Relaxed structures: Sr3Pt4Zn4

In Sr3Pt4Zn4, one Zn atom in 12 (4-fold site) was replaced by Cu, Ga or In. All runs used one cell of 33 atoms, in which the atoms and the lattice relaxed.

Sr3Pt4Zn4 (C2/m), relaxed in r2SCAN:
{"group": "C2/m", "cell": {"a": 6.082, "b": 25.939, "c": 4.304, "beta": 134.93}, "sites": [["Pt", "4g", 0, 0.449, 0], ["Pt", "4h", 0, 0.3032, 0.5], ["Sr", "2a", 0, 0, 0], ["Sr", "4h", 0, 0.1477, 0.5], ["Zn", "4g", 0, 0.2498, 0], ["Zn", "4h", 0, 0.4, 0.5]]}

Sr3Pt4Zn4 (C2/m), relaxed in PBEsol:
{"group": "C2/m", "cell": {"a": 6.018, "b": 25.87, "c": 4.241, "beta": 134.71}, "sites": [["Pt", "4g", 0, 0.4494, 0], ["Pt", "4h", 0, 0.196, 0.5], ["Sr", "2a", 0, 0, 0], ["Sr", "4h", 0, 0.3525, 0.5], ["Zn", "4g", 0, 0.2501, 0], ["Zn", "4h", 0, 0.0996, 0.5]]}

Cu substituting for Zn (4-fold site) in Sr3Pt4Zn4 (C2/m), 1 in 12, relaxed in r2SCAN:
33
Lattice="4.2956 4.3027 0 8.5858 -4.2973 0 -2.1478 -2.1514 -12.9602" pbc="T T T"
Sr 6.44 -2.148 -12.953
Pt 4.292 -4.299 -11.647
Pt 0.002 -0.007 -11.633
Pt 4.292 0.009 -11.633
Zn 4.274 -2.149 -10.372
Zn 8.605 -2.146 -10.372
Zn -0.001 -2.15 -10.349
Sr 6.435 -4.282 -9.111
Sr 2.147 0.001 -9.099
Sr 6.444 -0.013 -9.111
Pt 4.289 -2.161 -7.875
Pt 8.59 -2.134 -7.875
Pt 4.295 2.152 -7.836
Zn 8.554 -4.266 -6.48
Zn 2.158 -2.169 -6.475
Cu 6.44 -2.148 -6.489
Zn 10.722 -2.127 -6.475
Zn 4.326 -0.029 -6.48
Zn 8.588 0.004 -6.479
Pt 6.427 -4.289 -5.084
Pt 2.147 0.001 -5.128
Pt 6.452 -0.006 -5.084
Sr 4.307 -2.15 -3.852
Sr 8.572 -2.145 -3.852
Sr 4.295 2.152 -3.857
Zn 2.147 0.001 -2.616
Zn 6.443 0.019 -2.587
Zn 10.732 -0.012 -2.587
Pt 6.44 -2.148 -1.335
Pt 2.147 2.134 -1.317
Pt 6.443 2.17 -1.317
Sr 0.002 -0.002 -0.002
Sr 4.292 0.004 -0.002

Cu substituting for Zn (4-fold site) in Sr3Pt4Zn4 (C2/m), 1 in 12, relaxed in PBEsol:
33
Lattice="4.226 4.2728 0 8.4533 -4.274 0 -2.113 -2.1364 -12.9316" pbc="T T T"
Sr 6.34 -2.137 -12.924
Pt 4.227 -4.274 -11.632
Pt 0.003 -0.007 -11.618
Pt 4.224 0.007 -11.618
Zn 4.206 -2.137 -10.362
Zn 8.474 -2.137 -10.362
Zn 0 -2.137 -10.336
Sr 6.336 -4.258 -9.097
Sr 2.113 0 -9.081
Sr 6.343 -0.017 -9.097
Pt 4.226 -2.151 -7.878
Pt 8.453 -2.123 -7.878
Pt 4.226 2.136 -7.837
Zn 8.418 -4.241 -6.474
Zn 2.127 -2.159 -6.454
Cu 6.34 -2.137 -6.467
Zn 10.553 -2.116 -6.454
Zn 4.262 -0.034 -6.474
Zn 8.453 -0.001 -6.473
Pt 6.327 -4.262 -5.051
Pt 2.113 0 -5.101
Pt 6.353 -0.013 -5.051
Sr 4.241 -2.138 -3.839
Sr 8.439 -2.136 -3.839
Sr 4.226 2.136 -3.845
Zn 2.113 0 -2.602
Zn 6.343 0.017 -2.566
Zn 10.563 -0.018 -2.566
Pt 6.34 -2.137 -1.32
Pt 2.112 2.118 -1.303
Pt 6.34 2.154 -1.303
Sr 0.003 0 -0.002
Sr 4.224 0 -0.002

Cu substituting for Zn (4-fold site) in Sr3Pt4Zn4 (C2/m), 1 in 12, relaxed in HSE06:
33
Lattice="4.2999 4.3277 0 8.5947 -4.3227 0 -2.1499 -2.1638 -13.1115" pbc="T T T"
Sr 6.446 -2.16 -13.103
Pt 4.297 -4.324 -11.791
Pt 0.002 -0.006 -11.772
Pt 4.297 0.008 -11.772
Zn -0.001 -2.163 -10.472
Zn 4.276 -2.164 -10.499
Zn 8.617 -2.157 -10.499
Sr 6.442 -4.304 -9.212
Sr 2.149 0.001 -9.203
Sr 6.451 -0.017 -9.212
Pt 4.283 -2.175 -7.985
Pt 8.609 -2.146 -7.985
Pt 4.299 2.165 -7.94
Zn 8.558 -4.288 -6.56
Cu 6.446 -2.16 -6.559
Zn 4.335 -0.033 -6.56
Zn 8.596 0.003 -6.558
Zn 2.157 -2.178 -6.548
Zn 10.736 -2.143 -6.548
Pt 2.149 0.001 -5.178
Pt 6.432 -4.328 -5.125
Pt 6.461 0.007 -5.125
Sr 4.318 -2.162 -3.904
Sr 8.575 -2.159 -3.904
Sr 4.299 2.165 -3.904
Zn 2.149 0.001 -2.647
Zn 6.452 0.023 -2.609
Zn 10.74 -0.017 -2.609
Pt 6.446 -2.16 -1.348
Pt 2.148 2.142 -1.325
Pt 6.45 2.187 -1.325
Sr 0.003 -0.002 -0.003
Sr 4.295 0.004 -0.003

Ga substituting for Zn (4-fold site) in Sr3Pt4Zn4 (C2/m), 1 in 12, relaxed in r2SCAN:
33
Lattice="4.3058 4.3119 0 8.6026 -4.3029 0 -2.1529 -2.156 -12.981" pbc="T T T"
Sr 6.447 -6.456 -12.979
Sr 2.152 -2.156 -12.979
Pt 8.603 -4.297 -11.658
Pt 4.303 -0.003 -11.658
Pt 4.3 -4.306 -11.646
Zn -0.002 -2.154 -10.402
Zn 4.306 -2.15 -10.375
Zn 8.599 -2.15 -10.375
Sr 6.453 -4.316 -9.164
Sr 2.151 0.002 -9.168
Sr 6.453 0.017 -9.164
Pt 8.573 -2.161 -7.85
Pt 4.333 -2.139 -7.85
Pt 4.304 2.157 -7.893
Zn 2.151 -2.149 -6.497
Ga 6.453 -2.15 -6.495
Zn 0.032 -0.029 -6.486
Zn 4.271 0.032 -6.486
Zn 8.606 0.006 -6.486
Zn 2.152 2.152 -6.497
Pt 6.465 -4.277 -5.134
Pt 2.151 0.002 -5.082
Pt 6.441 -0.023 -5.134
Sr 4.288 -2.153 -3.816
Sr 8.618 -2.147 -3.816
Sr 4.304 2.157 -3.814
Zn 2.151 0.002 -2.572
Zn 6.448 -0.008 -2.608
Zn 10.763 0.02 -2.608
Pt 6.453 -2.15 -1.317
Pt 10.757 -2.13 -1.33
Pt 6.454 2.142 -1.33
Sr 8.606 0.006 -0.003

Ga substituting for Zn (4-fold site) in Sr3Pt4Zn4 (C2/m), 1 in 12, relaxed in PBEsol:
33
Lattice="4.2473 4.284 0 8.4848 -4.2743 0 -2.1236 -2.142 -12.9379" pbc="T T T"
Sr 6.359 -6.413 -12.936
Sr 2.123 -2.142 -12.936
Pt 4.241 -4.278 -11.617
Pt 8.485 -4.268 -11.63
Pt 4.244 -0.003 -11.63
Zn -0.002 -2.14 -10.379
Zn 4.25 -2.136 -10.35
Zn 8.479 -2.135 -10.35
Sr 6.364 -4.29 -9.137
Sr 2.122 0.002 -9.142
Sr 6.365 0.019 -9.137
Pt 4.246 2.144 -7.886
Pt 4.271 -2.124 -7.841
Pt 8.458 -2.147 -7.841
Zn 2.119 -2.133 -6.47
Ga 6.364 -2.136 -6.467
Zn 0.033 -0.03 -6.471
Zn 4.211 0.033 -6.471
Zn 8.488 0.007 -6.47
Zn 2.125 2.136 -6.47
Pt 6.377 -4.251 -5.1
Pt 6.351 -0.02 -5.1
Pt 2.122 0.002 -5.046
Sr 4.228 -2.139 -3.8
Sr 8.501 -2.132 -3.8
Sr 4.246 2.144 -3.798
Zn 2.122 0.002 -2.551
Zn 6.36 -0.009 -2.591
Zn 10.616 0.022 -2.591
Pt 6.364 -2.136 -1.302
Pt 10.61 -2.114 -1.315
Pt 6.366 2.127 -1.315
Sr 8.488 0.007 -0.004

Ga substituting for Zn (4-fold site) in Sr3Pt4Zn4 (C2/m), 1 in 12, relaxed in HSE06:
33
Lattice="4.3148 4.3349 0 8.6193 -4.3245 0 -2.1574 -2.1675 -13.1182" pbc="T T T"
Sr 6.459 -6.488 -13.116
Sr 2.157 -2.168 -13.116
Pt 4.308 -4.328 -11.772
Pt 8.62 -4.318 -11.787
Pt 4.311 -0.003 -11.787
Zn -0.002 -2.166 -10.516
Zn 4.317 -2.16 -10.485
Zn 8.614 -2.161 -10.485
Sr 6.465 -4.339 -9.258
Sr 2.156 0.002 -9.263
Sr 6.466 0.018 -9.258
Pt 4.313 2.169 -7.987
Pt 8.578 -2.172 -7.94
Pt 4.352 -2.149 -7.94
Zn 2.158 -2.163 -6.564
Ga 6.465 -2.161 -6.561
Zn 10.773 -2.158 -6.564
Zn 0.033 -0.03 -6.557
Zn 4.278 0.033 -6.557
Zn 8.623 0.007 -6.556
Pt 6.478 -4.287 -5.182
Pt 6.453 -0.034 -5.182
Pt 2.156 0.002 -5.124
Sr 4.294 -2.165 -3.86
Sr 8.636 -2.156 -3.86
Sr 4.313 2.169 -3.857
Zn 2.156 0.002 -2.594
Zn 6.46 -0.01 -2.636
Zn 10.786 0.024 -2.636
Pt 6.465 -2.161 -1.324
Pt 10.779 -2.137 -1.34
Pt 6.467 2.151 -1.34
Sr 8.623 0.007 -0.005

In substituting for Zn (4-fold site) in Sr3Pt4Zn4 (C2/m), 1 in 12, relaxed in r2SCAN:
33
Lattice="4.3102 4.3126 0 8.6164 -4.3085 0 -2.1551 -2.1563 -13.0966" pbc="T T T"
Pt 4.308 -4.31 -11.766
Pt -0.002 -0.005 -11.774
Pt 4.311 0.006 -11.774
Zn -0.001 -2.156 -10.496
Zn 8.627 -2.158 -10.504
Zn 4.298 -2.15 -10.504
Sr 6.471 -4.323 -9.289
Sr 2.154 0.001 -9.268
Sr 6.454 0.015 -9.289
Pt 8.709 -2.158 -7.994
Pt 4.216 -2.149 -7.994
Pt 4.31 2.157 -7.979
In 6.463 -2.154 -6.56
Zn 2.12 -2.124 -6.553
Zn 2.189 2.125 -6.553
Zn 0.023 -0.022 -6.542
Zn 4.286 0.024 -6.542
Zn 8.618 0.003 -6.54
Pt 6.47 -4.395 -5.104
Pt 2.154 0.001 -5.115
Pt 6.456 0.087 -5.104
Sr 8.63 -2.162 -3.81
Sr 4.295 -2.145 -3.81
Sr 4.31 2.157 -3.826
Zn 2.154 0.001 -2.597
Zn 6.463 -0.002 -2.593
Zn 10.772 0.007 -2.593
Pt 6.463 -2.154 -1.319
Pt 10.77 -2.152 -1.328
Pt 6.466 2.157 -1.328
Sr 0.002 -0.001 -0.001
Sr 4.307 0.002 -0.001
Sr 8.618 0.003 0.001

In substituting for Zn (4-fold site) in Sr3Pt4Zn4 (C2/m), 1 in 12, relaxed in PBEsol:
33
Lattice="4.2497 4.2854 0 8.4935 -4.2795 0 -2.1248 -2.1427 -13.0525" pbc="T T T"
Pt 4.246 -4.281 -11.735
Pt -0.003 -0.005 -11.745
Pt 4.251 0.007 -11.745
Zn -0.001 -2.142 -10.472
Zn 4.236 -2.135 -10.479
Zn 8.505 -2.143 -10.479
Sr 6.379 -4.29 -9.258
Sr 6.362 0.012 -9.258
Sr 2.124 0.001 -9.242
Pt 4.152 -2.135 -7.983
Pt 8.589 -2.143 -7.983
Pt 4.249 2.144 -7.971
Zn 2.087 -2.106 -6.524
In 6.371 -2.139 -6.531
Zn 0.024 -0.023 -6.526
Zn 4.224 0.025 -6.526
Zn 8.495 0.004 -6.524
Zn 2.161 2.108 -6.524
Pt 6.377 -4.369 -5.073
Pt 2.124 0.001 -5.078
Pt 6.364 0.092 -5.073
Sr 4.235 -2.13 -3.795
Sr 8.506 -2.148 -3.795
Sr 4.249 2.144 -3.808
Zn 2.124 0.001 -2.577
Zn 6.373 -0.003 -2.576
Zn 10.618 0.011 -2.576
Pt 6.371 -2.139 -1.303
Pt 10.615 -2.135 -1.314
Pt 6.376 2.143 -1.314
Sr 0.002 -0.001 -0.001
Sr 4.246 0.003 -0.001
Sr 8.495 0.004 0.001

In substituting for Zn (4-fold site) in Sr3Pt4Zn4 (C2/m), 1 in 12, relaxed in HSE06:
33
Lattice="4.3195 4.336 0 8.6326 -4.3296 0 -2.1597 -2.168 -13.2329" pbc="T T T"
Pt 4.315 -4.332 -11.89
Pt -0.003 -0.006 -11.902
Pt 4.32 0.008 -11.902
Zn -0.001 -2.167 -10.607
Zn 4.306 -2.158 -10.615
Zn 8.644 -2.169 -10.615
Sr 6.482 -4.343 -9.38
Sr 2.159 0.001 -9.36
Sr 6.468 0.015 -9.38
Pt 4.236 -2.159 -8.085
Pt 8.714 -2.168 -8.085
Pt 4.318 2.169 -8.07
In 6.475 -2.164 -6.626
Zn 2.129 -2.138 -6.619
Zn 0.025 -0.022 -6.612
Zn 4.293 0.024 -6.612
Zn 8.635 0.004 -6.609
Zn 2.188 2.14 -6.619
Pt 6.483 -4.405 -5.152
Pt 2.159 0.001 -5.157
Pt 6.467 0.078 -5.152
Sr 4.302 -2.158 -3.855
Sr 8.648 -2.17 -3.855
Sr 4.318 2.169 -3.871
Zn 2.159 0.001 -2.62
Zn 6.474 -0.004 -2.621
Zn 10.796 0.012 -2.621
Pt 6.475 -2.164 -1.325
Pt 10.79 -2.158 -1.339
Pt 6.479 2.167 -1.339
Sr 0.003 0 0
Sr 4.315 0.002 0
Sr 8.635 0.004 0
